Tetragonal NbCoIrSi2 from first principles

NbCoIrSi2 was modelled from NbNi2Si2 (I4/mmm) by replacing 50% of the Ni by Co in an ordered pattern, then replacing Ni by Ir.

Our DFT code relaxed the cell in r2SCAN, with our DFT code's soft PAW datasets, plane waves to 500 eV, Gaussian smearing of 0.1 eV. A copy was also relaxed with the hybrid HSE06 (our DFT code), PBEsol (our DFT code) and the machine-learned potential PET-OMat-S.

Computing times, on virtual CPUs of a shared AMD EPYC server
Method | k-points | One run
r2SCAN (our DFT code) | 10×10×10 | 50 s on 1 CPU
PBEsol (our DFT code) | 10×10×10 | 49 s on 1 CPU
r2SCAN+rVV10 (VASP) | 10×10×10 | not given
TM (VASP) | 10×10×10 | not given
HSE12 (our DFT code) | 8×8×8 | 49 s on 4 CPUs
HSE06 (our DFT code) | 8×8×8 | 52 s on 4 CPUs
RPA@PBEsol (VASP) | n/a | not given
PET-OMat-S | n/a | under 1 s on 1 CPU
One run is the wall time to compute the 5-atom cell from scratch, at fixed geometry with those k-points, plus any analysis of its bands, orbitals and charges, which differs between methods. The RPA's time for a cell covers about twenty starts of its program, on the primitive cell and several k-meshes, which count as one run.

The properties listed below are for a state with no moment on Co. HSE06 tends to make a metal's bands too wide and its moments too large, so a GGA is often nearer to measurement. The density of states is a broadened average over interpolated bands, and can be 20% or more from the value at the Fermi level itself.

data_NbCoIrSi2
_symmetry_space_group_name_H-M 'I-4m2'
_symmetry_Int_Tables_number 119
_cell_length_a 3.736
_cell_length_b 3.736
_cell_length_c 9.91
_cell_angle_alpha 90
_cell_angle_beta 90
_cell_angle_gamma 90
loop_
_atom_site_label
_atom_site_fract_x
_atom_site_fract_y
_atom_site_fract_z
Si1 0 0 0.3845
Co1 0.5 0 0.25
Ir1 0 0.5 0.25
Nb1 0 0 0

Property | r2SCAN | HSE06 | PBEsol | PET-OMat-S
Formation energy (eV/atom) | −0.544 | −0.560 | −0.595 | −0.534
Volume per atom (Å³) | 13.84 | 13.69 | 13.71 | 14.14
Bulk modulus (GPa) | n/a | 237 | 231 | 203
Density of states at E_F (states/eV per atom) | 0.40 | 0.31 | 0.45 | n/a
Shear modulus (GPa) | n/a | 109 | 99 | 76
Debye temperature from elasticity (K) | n/a | 465 | 444 | 393
Highest phonon at Γ (cm⁻¹) | 581 | 585 | 585 | 548

It has no band gap in r2SCAN, and the states at the Fermi level are mainly Nb d and Co d. It has none in HSE12 or HSE06 either.

At 0 K, r2SCAN finds no imaginary vibration at the zone centre, though PET-OMat-S finds a vibration that is very soft or unstable. The RPA's numerical error is about 5 meV per atom in a crystal with a clear gap and 15 in one without, or at times three times that, so it doesn't resolve smaller differences. Its formation energies count from magnetic elements whose own energies can be 0.1 to 0.2 eV per atom off. In RPA@PBEsol (VASP), at the r2SCAN geometry and so with some strain energy, this crystal's formation energy from the elements is −0.485 eV/atom.